Relaxed structures: YbNi4P2

Films of YbNi4P2 with (001) faces were cut to different thicknesses. Each has the bulk's composition, and bare surfaces. The in-plane lattice was held at the bulk's, and all atoms relaxed.

The (001) surface of YbNi4P2 (P42/mnm), 3.5 Å film, relaxed in r2SCAN:
14
Lattice="7.0431 0 0 0 7.0431 0 0 0 14.7676" pbc="T T F"
Yb 0 0 6.283
P 2.084 2.084 6.465
P 4.959 4.959 6.465
Ni 4.051 1.295 6.732
Ni 5.749 2.992 6.732
Ni 1.295 4.051 6.732
Ni 2.992 5.749 6.732
Ni 2.227 0.53 8.035
Ni 0.53 2.227 8.035
Ni 6.513 4.816 8.035
Ni 4.816 6.513 8.035
P 5.605 1.438 8.302
P 1.438 5.605 8.302
Yb 3.522 3.522 8.484

The (001) surface of YbNi4P2 (P42/mnm), 3.5 Å film, relaxed in PBEsol:
14
Lattice="6.9832 0 0 0 6.9832 0 0 0 14.7676" pbc="T T F"
Yb 0 0 6.313
P 2.057 2.057 6.477
P 4.926 4.926 6.477
Ni 4.027 1.257 6.694
Ni 5.727 2.956 6.694
Ni 1.257 4.027 6.694
Ni 2.956 5.727 6.694
Ni 2.235 0.536 8.074
Ni 0.536 2.235 8.074
Ni 6.447 4.748 8.074
Ni 4.748 6.447 8.074
P 5.548 1.435 8.29
P 1.435 5.548 8.29
Yb 3.492 3.492 8.454

The (001) surface of YbNi4P2 (P42/mnm), 5.3 Å film, relaxed in r2SCAN:
21
Lattice="7.0431 0 0 0 7.0431 0 0 0 16.5352" pbc="T T F"
Yb 0 0 6.298
P 1.972 1.972 6.463
P 5.071 5.071 6.463
Ni 4.042 1.184 6.703
Ni 5.859 3.001 6.703
Ni 1.184 4.042 6.703
Ni 3.001 5.859 6.703
Ni 2.275 0.567 8.268
P 5.545 1.498 8.268
Ni 0.567 2.275 8.268
Yb 3.522 3.522 8.268
Ni 6.476 4.768 8.268
P 1.498 5.545 8.268
Ni 4.768 6.476 8.268
Ni 4.042 1.184 9.832
Ni 5.859 3.001 9.832
Ni 1.184 4.042 9.832
Ni 3.001 5.859 9.832
P 1.972 1.972 10.072
P 5.071 5.071 10.072
Yb 0 0 10.237

The (001) surface of YbNi4P2 (P42/mnm), 5.3 Å film, relaxed in PBEsol:
21
Lattice="6.9832 0 0 0 6.9832 0 0 0 16.5352" pbc="T T F"
Yb 0 0 6.324
P 1.957 1.957 6.463
P 5.026 5.026 6.463
Ni 4.022 1.168 6.68
Ni 5.815 2.961 6.68
Ni 1.168 4.022 6.68
Ni 2.961 5.815 6.68
Ni 2.276 0.575 8.268
P 5.501 1.482 8.268
Ni 0.575 2.276 8.268
Yb 3.492 3.492 8.268
Ni 6.408 4.707 8.268
P 1.482 5.501 8.268
Ni 4.707 6.408 8.268
Ni 4.022 1.168 9.855
Ni 5.815 2.961 9.855
Ni 1.168 4.022 9.855
Ni 2.961 5.815 9.855
P 1.957 1.957 10.072
P 5.026 5.026 10.072
Yb 0 0 10.211

The (001) surface of YbNi4P2 (P42/mnm), 7.1 Å film, relaxed in r2SCAN:
28
Lattice="7.0431 0 0 0 7.0431 0 0 0 18.3027" pbc="T T F"
Yb 0 0 6.294
P 1.957 1.957 6.466
P 5.086 5.086 6.466
Ni 4.04 1.17 6.681
Ni 5.873 3.003 6.681
Ni 1.17 4.04 6.681
Ni 3.003 5.873 6.681
P 5.525 1.518 8.231
Yb 3.522 3.522 8.198
P 1.518 5.525 8.231
Ni 2.319 0.578 8.317
Ni 0.578 2.319 8.317
Ni 6.465 4.724 8.317
Ni 4.724 6.465 8.317
Ni 4.1 1.202 9.985
Ni 5.841 2.943 9.985
Ni 1.202 4.1 9.985
Ni 2.943 5.841 9.985
Yb 0 0 10.105
P 2.003 2.003 10.072
P 5.04 5.04 10.072
Ni 2.351 0.518 11.622
Ni 0.518 2.351 11.622
Ni 6.525 4.692 11.622
Ni 4.692 6.525 11.622
P 5.479 1.564 11.836
P 1.564 5.479 11.836
Yb 3.522 3.522 12.008

The (001) surface of YbNi4P2 (P42/mnm), 7.1 Å film, relaxed in PBEsol:
28
Lattice="6.9832 0 0 0 6.9832 0 0 0 18.3027" pbc="T T F"
Yb 0 0 6.321
P 1.943 1.943 6.47
P 5.04 5.04 6.47
Ni 4.019 1.157 6.66
Ni 5.826 2.964 6.66
Ni 1.157 4.019 6.66
Ni 2.964 5.826 6.66
P 5.481 1.502 8.237
Yb 3.492 3.492 8.206
P 1.502 5.481 8.237
Ni 2.312 0.583 8.314
Ni 0.583 2.312 8.314
Ni 6.401 4.672 8.314
Ni 4.672 6.401 8.314
Ni 4.074 1.18 9.989
Ni 5.803 2.909 9.989
Ni 1.18 4.074 9.989
Ni 2.909 5.803 9.989
Yb 0 0 10.097
P 1.989 1.989 10.066
P 4.994 4.994 10.066
Ni 2.335 0.527 11.643
Ni 0.527 2.335 11.643
Ni 6.456 4.648 11.643
Ni 4.648 6.456 11.643
P 5.435 1.548 11.833
P 1.548 5.435 11.833
Yb 3.492 3.492 11.982

The (001) surface of YbNi4P2 (P42/mnm), 8.8 Å film, relaxed in r2SCAN:
35
Lattice="7.0431 0 0 0 7.0431 0 0 0 20.0703" pbc="T T F"
Yb 0 0 6.299
P 1.964 1.964 6.485
P 5.079 5.079 6.485
Ni 4.043 1.183 6.681
Ni 5.86 3 6.681
Ni 1.183 4.043 6.681
Ni 3 5.86 6.681
P 5.513 1.53 8.243
Yb 3.522 3.522 8.231
P 1.53 5.513 8.243
Ni 2.313 0.572 8.298
Ni 0.572 2.313 8.298
Ni 6.471 4.73 8.298
Ni 4.73 6.471 8.298
Yb 0 0 10.035
Ni 4.114 1.158 10.035
P 1.969 1.969 10.035
Ni 5.885 2.93 10.035
Ni 1.158 4.114 10.035
P 5.074 5.074 10.035
Ni 2.93 5.885 10.035
Ni 2.313 0.572 11.772
P 5.513 1.53 11.828
Ni 0.572 2.313 11.772
Yb 3.522 3.522 11.839
Ni 6.471 4.73 11.772
P 1.53 5.513 11.828
Ni 4.73 6.471 11.772
Ni 4.043 1.183 13.389
Ni 5.86 3 13.389
Ni 1.183 4.043 13.389
Ni 3 5.86 13.389
P 1.964 1.964 13.586
P 5.079 5.079 13.586
Yb 0 0 13.771

The (001) surface of YbNi4P2 (P42/mnm), 8.8 Å film, relaxed in PBEsol:
35
Lattice="6.9832 0 0 0 6.9832 0 0 0 20.0703" pbc="T T F"
Yb 0 0 6.328
P 1.952 1.952 6.484
P 5.031 5.031 6.484
Ni 4.023 1.168 6.661
Ni 5.816 2.961 6.661
Ni 1.168 4.023 6.661
Ni 2.961 5.816 6.661
P 5.469 1.514 8.25
Yb 3.492 3.492 8.237
P 1.514 5.469 8.25
Ni 2.307 0.576 8.297
Ni 0.576 2.307 8.297
Ni 6.407 4.676 8.297
Ni 4.676 6.407 8.297
Yb 0 0 10.035
Ni 4.084 1.145 10.035
P 1.956 1.956 10.035
Ni 5.838 2.9 10.035
Ni 1.145 4.084 10.035
P 5.027 5.027 10.035
Ni 2.9 5.838 10.035
Ni 2.307 0.576 11.774
P 5.469 1.514 11.82
Ni 0.576 2.307 11.774
Yb 3.492 3.492 11.833
Ni 6.407 4.676 11.774
P 1.514 5.469 11.82
Ni 4.676 6.407 11.774
Ni 4.023 1.168 13.409
Ni 5.816 2.961 13.409
Ni 1.168 4.023 13.409
Ni 2.961 5.816 13.409
P 1.952 1.952 13.586
P 5.031 5.031 13.586
Yb 0 0 13.742
